Relaxed structures: Ti2InN

The outermost plane of In on both faces of a (11-20) film of Ti2InN was replaced by Sc, Ga or Tl. The film has 24 atoms in its cell. They relaxed, at the in-plane lattice that an earlier step gave it.

A (11-20) film of Ti2InN, about 9 Å thick (on the ordered crystal's own axes), relaxed in PBEsol:
24
Lattice="7.1521 0.0009 0 -1.3134 5.1422 0 0 0 20.6636" pbc="T T F"
In -0.657 2.571 6.303
Ti 2.178 1.348 6.638
Ti 3.66 3.795 6.638
N 3.576 0 6.661
In 0 0 7.859
N 2.919 2.572 8.042
Ti 4.444 1.15 8.056
Ti 1.394 3.993 8.056
Ti 2.09 1.446 9.548
Ti 3.748 3.698 9.548
N 3.576 0 9.589
In -0.657 2.571 9.563
In 0 0 11.1
Ti 4.405 1.126 11.115
N 2.919 2.572 11.075
Ti 1.434 4.017 11.115
N 3.576 0 12.621
Ti 2.051 1.422 12.608
Ti 3.788 3.721 12.608
In -0.657 2.571 12.805
Ti 4.317 1.224 14.026
N 2.919 2.572 14.003
Ti 1.522 3.919 14.026
In 0 0 14.361

A (11-20) film of Ti2InN, about 9 Å thick (on the ordered crystal's own axes), relaxed in r2SCAN:
24
Lattice="7.1521 0.0009 0 -1.3134 5.1422 0 0 0 20.6636" pbc="T T F"
In -0.657 2.571 6.231
N 3.576 0 6.632
Ti 2.181 1.359 6.584
Ti 3.658 3.784 6.584
In 0 0 7.817
Ti 4.451 1.147 8.03
N 2.919 2.572 8.021
Ti 1.388 3.996 8.03
Ti 2.084 1.445 9.541
In -0.657 2.571 9.547
Ti 3.754 3.698 9.541
N 3.576 0 9.584
In 0 0 11.117
Ti 4.411 1.127 11.123
N 2.919 2.572 11.08
Ti 1.428 4.017 11.123
N 3.576 0 12.643
Ti 2.044 1.425 12.634
Ti 3.794 3.718 12.634
In -0.657 2.571 12.847
N 2.919 2.572 14.032
Ti 4.315 1.213 14.08
Ti 1.524 3.93 14.08
In 0 0 14.432

A (11-20) film of Ti2InN, about 9 Å thick (on the ordered crystal's own axes), with Sc for the outermost In, spin-polarized, relaxed in PBEsol:
24
Lattice="7.1521 0.0009 0 -1.3134 5.1422 0 0 0 21.0582" pbc="T T F"
Sc -0.657 2.571 6.554
Ti 2.233 1.346 6.805
Ti 3.606 3.797 6.805
N 3.576 0 6.871
In 0 0 7.939
N 2.919 2.572 8.242
Ti 4.449 1.147 8.293
Ti 1.39 3.996 8.293
Ti 2.075 1.442 9.743
In -0.657 2.571 9.739
Ti 3.763 3.701 9.743
N 3.576 0 9.801
In 0 0 11.32
Ti 4.42 1.13 11.315
N 2.919 2.572 11.258
Ti 1.418 4.013 11.315
N 3.576 0 12.816
Ti 2.046 1.425 12.765
Ti 3.792 3.718 12.765
In -0.657 2.571 13.119
N 2.919 2.572 14.187
Ti 4.262 1.226 14.254
Ti 1.576 3.917 14.254
Sc 0 0 14.504

A (11-20) film of Ti2InN, about 9 Å thick (on the ordered crystal's own axes), with Sc for the outermost In, spin-polarized, relaxed in r2SCAN (doubtful):
24
Lattice="7.1521 0.0009 0 -1.3134 5.1422 0 0 0 21.0582" pbc="T T F"
Sc -0.657 2.571 6.469
Ti 2.225 1.366 6.735
Ti 3.614 3.777 6.735
N 3.576 0 6.83
In 0 0 7.906
N 2.919 2.572 8.223
Ti 4.453 1.144 8.265
Ti 1.386 3.999 8.265
Ti 2.067 1.445 9.739
In -0.657 2.571 9.736
Ti 3.772 3.698 9.739
N 3.576 0 9.788
In 0 0 11.322
Ti 4.429 1.127 11.319
N 2.919 2.572 11.27
Ti 1.41 4.016 11.319
N 3.576 0 12.835
Ti 2.043 1.428 12.793
Ti 3.796 3.715 12.793
In -0.657 2.571 13.153
N 2.919 2.572 14.228
Ti 4.271 1.206 14.323
Ti 1.568 3.937 14.323
Sc 0 0 14.589

A (11-20) film of Ti2InN, about 9 Å thick (on the ordered crystal's own axes), with Ga for the outermost In, relaxed in PBEsol:
24
Lattice="7.1521 0.0009 0 -1.3134 5.1422 0 0 0 21.0582" pbc="T T F"
N 3.576 0 6.846
Ti 2.165 1.363 6.846
Ga -0.657 2.571 6.814
Ti 3.673 3.78 6.846
In 0 0 8.039
Ti 4.459 1.154 8.232
N 2.919 2.572 8.248
Ti 1.38 3.989 8.232
Ti 2.098 1.442 9.745
Ti 3.741 3.701 9.745
N 3.576 0 9.783
In -0.657 2.571 9.786
In 0 0 11.272
Ti 4.398 1.13 11.313
N 2.919 2.572 11.275
Ti 1.441 4.013 11.313
N 3.576 0 12.81
Ti 2.036 1.418 12.827
Ti 3.802 3.725 12.827
In -0.657 2.571 13.019
Ga 0 0 14.244
Ti 4.33 1.209 14.212
N 2.919 2.572 14.213
Ti 1.509 3.934 14.212

A (11-20) film of Ti2InN, about 9 Å thick (on the ordered crystal's own axes), with Ga for the outermost In, relaxed in r2SCAN:
24
Lattice="7.1521 0.0009 0 -1.3134 5.1422 0 0 0 21.0582" pbc="T T F"
N 3.576 0 6.814
Ti 2.168 1.379 6.787
Ga -0.657 2.571 6.779
Ti 3.67 3.764 6.787
In 0 0 7.994
Ti 4.468 1.151 8.201
N 2.919 2.572 8.227
Ti 1.371 3.992 8.201
Ti 2.094 1.441 9.737
Ti 3.745 3.702 9.737
N 3.576 0 9.779
In -0.657 2.571 9.774
In 0 0 11.284
Ti 4.401 1.131 11.322
N 2.919 2.572 11.28
Ti 1.437 4.012 11.322
N 3.576 0 12.831
Ti 2.027 1.421 12.857
Ti 3.811 3.722 12.857
In -0.657 2.571 13.064
N 2.919 2.572 14.244
Ga 0 0 14.279
Ti 4.327 1.193 14.271
Ti 1.512 3.95 14.271

A (11-20) film of Ti2InN, about 9 Å thick (on the ordered crystal's own axes), with Tl for the outermost In, relaxed in PBEsol:
24
Lattice="7.1521 0.0009 0 -1.3134 5.1422 0 0 0 21.0582" pbc="T T F"
Tl -0.657 2.571 6.392
Ti 2.177 1.342 6.835
Ti 3.661 3.802 6.835
N 3.576 0 6.855
In 0 0 8.073
N 2.919 2.572 8.236
Ti 4.44 1.148 8.261
Ti 1.399 3.995 8.261
Ti 2.089 1.448 9.746
In -0.657 2.571 9.749
Ti 3.749 3.695 9.746
N 3.576 0 9.786
In 0 0 11.309
Ti 4.406 1.124 11.312
N 2.919 2.572 11.272
Ti 1.432 4.019 11.312
N 3.576 0 12.822
Ti 2.056 1.424 12.797
Ti 3.783 3.719 12.797
In -0.657 2.571 12.985
Ti 4.318 1.23 14.223
N 2.919 2.572 14.204
Ti 1.521 3.913 14.223
Tl 0 0 14.666

A (11-20) film of Ti2InN, about 9 Å thick (on the ordered crystal's own axes), with Tl for the outermost In, relaxed in r2SCAN:
24
Lattice="7.1521 0.0009 0 -1.3134 5.1422 0 0 0 21.0582" pbc="T T F"
Tl -0.657 2.571 6.3
N 3.576 0 6.826
Ti 2.179 1.351 6.78
Ti 3.659 3.792 6.78
In 0 0 8.032
Ti 4.446 1.145 8.237
N 2.919 2.572 8.212
Ti 1.392 3.998 8.237
Ti 2.083 1.449 9.738
In -0.657 2.571 9.732
Ti 3.756 3.694 9.738
N 3.576 0 9.78
In 0 0 11.326
Ti 4.412 1.123 11.32
N 2.919 2.572 11.278
Ti 1.426 4.02 11.32
N 3.576 0 12.846
Ti 2.049 1.427 12.821
Ti 3.789 3.716 12.821
In -0.657 2.571 13.026
N 2.919 2.572 14.233
Ti 4.316 1.221 14.278
Ti 1.523 3.922 14.278
Tl 0 0 14.759
